Relaxed structures: Sn2PtS5Se

Biaxial strain was applied to Sn2PtS5Se in the (100) plane. Positive strain is tensile. Indices refer to the conventional cell of the ordered crystal (Cm). The atoms and the rest of the lattice relaxed, so that the only stress is the imposed one.

Sn2PtS5Se (Cm), +1% biaxial strain in the (100) plane, relaxed in PBE+D3(BJ) (VASP):
{"group": "Cm", "cell": {"a": 18.862, "b": 3.714, "c": 5.601, "beta": 90.45}, "sites": [["Pt", "2a", 0.1654, 0.5, 0.0009], ["S", "2a", 0.0624, 0.5, 0.7501], ["S", "2a", 0.1178, 0, 0.2283], ["S", "2a", 0.2692, 0.5, 0.2516], ["S", "2a", 0.3883, 0.5, 0.7428], ["S", "2a", 0.4469, 0, 0.2671], ["Se", "2a", 0.2149, 0, 0.7504], ["Sn", "2a", 0.0009, 0, 0.9946], ["Sn", "2a", 0.3344, 0, 0.0142]]}

Sn2PtS5Se (Cm), +2% biaxial strain in the (100) plane, relaxed in PBE+D3(BJ) (VASP):
{"group": "Cm", "cell": {"a": 18.793, "b": 3.751, "c": 5.657, "beta": 90.18}, "sites": [["Pt", "2a", 0.3346, 0, 0.9995], ["S", "2a", 0.0532, 0.5, 0.7356], ["S", "2a", 0.1117, 0, 0.2543], ["S", "2a", 0.2309, 0, 0.7512], ["S", "2a", 0.382, 0.5, 0.7751], ["S", "2a", 0.4377, 0, 0.2471], ["Se", "2a", 0.2852, 0.5, 0.2463], ["Sn", "2a", 0.1656, 0.5, 0.9855], ["Sn", "2a", 0.4992, 0.5, 0.0055]]}

Sn2PtS5Se (Cm), +3% biaxial strain in the (100) plane, relaxed in PBE+D3(BJ) (VASP):
{"group": "Cm", "cell": {"a": 18.729, "b": 3.788, "c": 5.712, "beta": 90.08}, "sites": [["Pt", "2a", 0.1655, 0.5, 0.9998], ["S", "2a", 0.0622, 0.5, 0.2444], ["S", "2a", 0.1182, 0, 0.7785], ["S", "2a", 0.2691, 0.5, 0.7539], ["S", "2a", 0.3884, 0.5, 0.2514], ["S", "2a", 0.4467, 0, 0.7382], ["Se", "2a", 0.2147, 0, 0.2431], ["Sn", "2a", 0.0008, 0, 0.0057], ["Sn", "2a", 0.3344, 0, 0.9849]]}

Sn2PtS5Se (Cm), +3% biaxial strain in the (100) plane, other dimensions held, relaxed in PBE+D3(BJ) (VASP):
{"group": "Cm", "cell": {"a": 18.936, "b": 3.788, "c": 5.712, "beta": 90.77}, "sites": [["Pt", "2a", 0.3345, 0, 0.9999], ["S", "2a", 0.0527, 0.5, 0.739], ["S", "2a", 0.1122, 0, 0.2504], ["S", "2a", 0.2302, 0, 0.7559], ["S", "2a", 0.3809, 0.5, 0.7794], ["S", "2a", 0.4385, 0, 0.2424], ["Se", "2a", 0.2863, 0.5, 0.2423], ["Sn", "2a", 0.1656, 0.5, 0.9859], ["Sn", "2a", 0.4991, 0.5, 0.0047]]}
